Trigonal Sr3LaY3O9 from first principles

Sr3LaY3O9 was derived from Ba3Y4O9 (R3) by replacing 25% of the Y by La in an ordered pattern, then replacing Ba by Sr.

Method
The geometry is from r2SCAN (our DFT code, 500 eV cutoff) under symmetry constraints. Single-point runs followed with the hybrid HSE06 (our DFT code) and the hybrid HISS+SOC (our DFT code). Values from PBEsol (our DFT code) follow a separate relaxation.

Computing times, on virtual CPUs of a shared AMD EPYC server
Method | k-points | One run
r2SCAN (our DFT code) | 4×4×4 | 56 s on 1 CPU
PBEsol (our DFT code) | 4×4×4 | 32 s on 1 CPU
r2SCAN+D3(BJ)-ATM (our DFT code) | 4×4×4 | 32 s on 1 CPU
MVS (VASP) | 4×4×4 | not given
HSE06 (our DFT code) | 3×3×3 | 49 s on 2 CPUs
HISS+SOC (our DFT code) | 3×3×3 | 2.3 min on 6 CPUs
HSE06+BSE (VASP) | 4×4×4 | not given
One run is the wall time to compute the 16-atom cell from scratch, at fixed geometry with those k-points, plus any analysis of its bands, orbitals and charges, which differs between methods. The time of a method with +BSE in its name includes its semilocal bands and screening, but not the run whose gap it borrows.

HISS is a doubly range-separated hybrid on PBE, with exact exchange only at middle range.

Properties
Property | Method and value
Band gap (eV) | r2SCAN gives 4.11, HSE06 gives 5.04, PBEsol gives 3.53, HISS+SOC gives 5.79
Formation energy (eV/atom) | r2SCAN gives −3.427, PBEsol gives −3.226
Volume per atom (Å³) | r2SCAN gives 16.76, PBEsol gives 16.41
Mean static permittivity | r2SCAN gives 18.7, PBEsol gives 19.6
Bulk modulus (GPa) | PBEsol gives 113
Harmonic-mean electron mass (m_e) | r2SCAN gives 0.454, PBEsol gives 0.428

In r2SCAN the gap is direct; the valence edge is mainly O p. Excitons were added by the Bethe-Salpeter equation (HSE06+BSE, in VASP), on PBEsol bands moved rigidly to the gap of HSE06. The equation's k-mesh and limited bands can put its refractive index 5% off, or 10% near the absorption edge. HSE06's gap is often 1 to 3 eV too narrow in a wide-gap crystal, and about 1 eV in a thin film, which puts the excitons too low by as much, and an index up to 15% too high. In HSE06+BSE, the mean refractive index at 589 nm is 2.02.

Stability
At 0 K, r2SCAN finds no imaginary vibration at the zone centre.

Structure
Trigonal, R3 (No. 146, hexagonal axes), with a = 5.984 Å, c = 25.940 Å
O 9b (0.0203, 0.6388, 0.0362), 9b (0.3441, 0.0649, 0.2490), 9b (0.4150, 0.0132, 0.1401)
La 3a (0, 0, 0.3008)
Y 3a (0, 0, 0.4258), 3a (0, 0, 0.7404), 3a (0, 0, 0.8650)
Sr 3a (0, 0, 0.9961), 3a (0, 0, 0.1622), 3a (0, 0, 0.5567)

Sr has 6 O at 2.44 to 2.94 Å; La has 6 O at 2.32 to 2.53 Å; Y has 6 O at 2.21 to 2.45 Å.